Relaxed structures: Co8Ni

One point defect at a time was put into Co8Ni: Co vacancy (next to 10 Co and 2 Ni); Ni-on-Co antisite (next to 10 Co and 2 Ni); Ni-on-Co antisite (next to 11 Co and 1 Ni). The perfect cell has 27 atoms. Its lattice was held, and the atoms relaxed.

A neutral Co vacancy (next to 10 Co and 2 Ni) in Co8Ni (I4/mmm), 27-atom cell, spin-polarized, relaxed in r2SCAN:
{"group": "Fmm2", "cell": {"a": 10.523, "b": 10.531, "c": 10.523}, "sites": [["Co", "4a", 0, 0, 0.6658], ["Co", "8c", 0, 0.1645, 0.1674], ["Co", "8c", 0, 0.1673, 0.8342], ["Co", "8d", 0.1651, 0, 0.1672], ["Co", "8d", 0.1655, 0, 0.4989], ["Co", "8d", 0.1671, 0, 0.8334], ["Co", "16e", 0.1655, 0.166, 0.3336], ["Co", "16e", 0.1658, 0.1668, 0.6662], ["Co", "16e", 0.1662, 0.1665, 0.0004], ["Ni", "4a", 0, 0, 0.9995], ["Ni", "8c", 0, 0.1661, 0.4996]]}

A neutral Co vacancy (next to 10 Co and 2 Ni) in Co8Ni (I4/mmm), 27-atom cell, spin-polarized, relaxed in PBEsol:
{"group": "Fmm2", "cell": {"a": 10.389, "b": 10.419, "c": 10.389}, "sites": [["Co", "4a", 0, 0, 0.6663], ["Co", "8c", 0, 0.1658, 0.1673], ["Co", "8c", 0, 0.1674, 0.833], ["Co", "8d", 0.1649, 0, 0.1675], ["Co", "8d", 0.1675, 0, 0.5003], ["Co", "8d", 0.1678, 0, 0.8327], ["Co", "16e", 0.1663, 0.1664, 0.3333], ["Co", "16e", 0.1667, 0.1666, 0.6668], ["Co", "16e", 0.1669, 0.1669, 0.9998], ["Ni", "4a", 0, 0, 0.9999], ["Ni", "8c", 0, 0.166, 0.4998]]}

A neutral Ni-on-Co antisite (next to 10 Co and 2 Ni) in Co8Ni (I4/mmm), 27-atom cell, spin-polarized, relaxed in r2SCAN:
{"group": "Fmm2", "cell": {"a": 10.523, "b": 10.531, "c": 10.523}, "sites": [["Co", "4a", 0, 0, 0.6668], ["Co", "8c", 0, 0.166, 0.8339], ["Co", "8c", 0, 0.1667, 0.1667], ["Co", "8d", 0.1664, 0, 0.8334], ["Co", "8d", 0.1667, 0, 0.4998], ["Co", "8d", 0.1667, 0, 0.1662], ["Co", "16e", 0.1661, 0.1665, 0.6665], ["Co", "16e", 0.1664, 0.1667, 0.3333], ["Co", "16e", 0.1665, 0.1666, 0.0002], ["Ni", "4a", 0, 0, 0.3327], ["Ni", "4a", 0, 0, 0.9999], ["Ni", "8c", 0, 0.1669, 0.5003]]}

A neutral Ni-on-Co antisite (next to 10 Co and 2 Ni) in Co8Ni (I4/mmm), 27-atom cell, spin-polarized, relaxed in PBEsol:
{"group": "Fmm2", "cell": {"a": 10.389, "b": 10.419, "c": 10.389}, "sites": [["Co", "4a", 0, 0, 0.6672], ["Co", "8c", 0, 0.1665, 0.8329], ["Co", "8c", 0, 0.1667, 0.1669], ["Co", "8d", 0.1668, 0, 0.1665], ["Co", "8d", 0.1671, 0, 0.8329], ["Co", "8d", 0.1679, 0, 0.5004], ["Co", "16e", 0.1668, 0.1667, 0.6669], ["Co", "16e", 0.1672, 0.1666, 0], ["Co", "16e", 0.1672, 0.1671, 0.3331], ["Ni", "4a", 0, 0, 0.3332], ["Ni", "4a", 0, 0, 0.9998], ["Ni", "8c", 0, 0.1669, 0.5004]]}

A neutral Ni-on-Co antisite (next to 11 Co and 1 Ni) in Co8Ni (I4/mmm), 27-atom cell, spin-polarized, relaxed in r2SCAN:
{"group": "Imm2", "cell": {"a": 7.441, "b": 10.531, "c": 7.441}, "sites": [["Co", "2a", 0, 0, 0.3333], ["Co", "4c", 0.1661, 0.5, 0.8335], ["Co", "4c", 0.1665, 0.5, 0.1667], ["Co", "4c", 0.1669, 0.5, 0.5005], ["Co", "4d", 0, 0.3337, 0.3329], ["Co", "4d", 0, 0.3338, 0.6673], ["Co", "8e", 0.1666, 0.1666, 0.1663], ["Co", "8e", 0.1668, 0.1667, 0.8332], ["Co", "8e", 0.1669, 0.1667, 0.5], ["Ni", "2a", 0, 0, 0.0006], ["Ni", "2a", 0, 0, 0.6664], ["Ni", "4d", 0, 0.3333, 0]]}

A neutral Ni-on-Co antisite (next to 11 Co and 1 Ni) in Co8Ni (I4/mmm), 27-atom cell, spin-polarized, relaxed in PBEsol:
{"group": "Imm2", "cell": {"a": 7.346, "b": 10.419, "c": 7.346}, "sites": [["Co", "2a", 0, 0, 0.333], ["Co", "4c", 0.1664, 0.5, 0.5], ["Co", "4c", 0.1664, 0.5, 0.1674], ["Co", "4c", 0.1672, 0.5, 0.8329], ["Co", "4d", 0, 0.3333, 0.6663], ["Co", "4d", 0, 0.3335, 0.3338], ["Co", "8e", 0.1665, 0.1671, 0.4997], ["Co", "8e", 0.1673, 0.1666, 0.1672], ["Co", "8e", 0.168, 0.167, 0.833], ["Ni", "2a", 0, 0, 0.0006], ["Ni", "2a", 0, 0, 0.6659], ["Ni", "4d", 0, 0.3333, 0]]}
